Hexagonal Nb4AlGaC2 from first principles

Nb4AlGaC2 was built from Nb2GaC (P63/mmc) by making a 1 + 1 superlattice of Ga and Al (0001) planes (on the ordered crystal's own axes).

How was it computed?
We optimised the atoms and lattice with plane-wave PBE in GPAW, keeping the symmetry. For comparison we relaxed it with the machine-learned potential PET-OMat-S.

Computing times, on virtual CPUs of a shared server
Method | k-points | One run
PBE (GPAW) | 14×14×3 | 2.3 min on 2 CPUs
SCAN (VASP) | 14×14×3 | not given
PET-OMat-S | n/a | under 1 s on 1 CPU
One run is the wall time to compute the 8-atom cell from scratch, at fixed geometry with those k-points, plus any analysis of its bands, orbitals and charges, which differs between methods.

The density of states is a broadened average over interpolated bands, and can be 20% or more from the value at the Fermi level itself. The formation energy's elemental references include diamond-cubic C.

What does the calculation predict?
Property | PBE | PET-OMat-S
Formation energy (eV/atom) | −0.602 | −0.542
Volume per atom (Å³) | 14.58 | 14.80
Bulk modulus (GPa) | n/a | 167
Density of states within 0.4 eV of E_F (states/eV per atom) | 0.40 | n/a

It has no band gap in PBE, and the states at the Fermi level are mainly Nb d.

What is known of its stability?
At 0 K, PET-OMat-S finds no imaginary vibration in a supercell of 32 atoms.

Where are the atoms?
{"space_group": "P-6m2 (No. 187)", "abc_angstrom": [3.126, 3.126, 13.777], "angles": [90, 90, 120], "sites": [["C", "2g", 0, 0, 0.2519], ["Al", "1e", 0.6667, 0.3333, 0], ["Ga", "1d", 0.3333, 0.6667, 0.5], ["Nb", "2i", 0.6667, 0.3333, 0.341], ["Nb", "2h", 0.3333, 0.6667, 0.1627]]}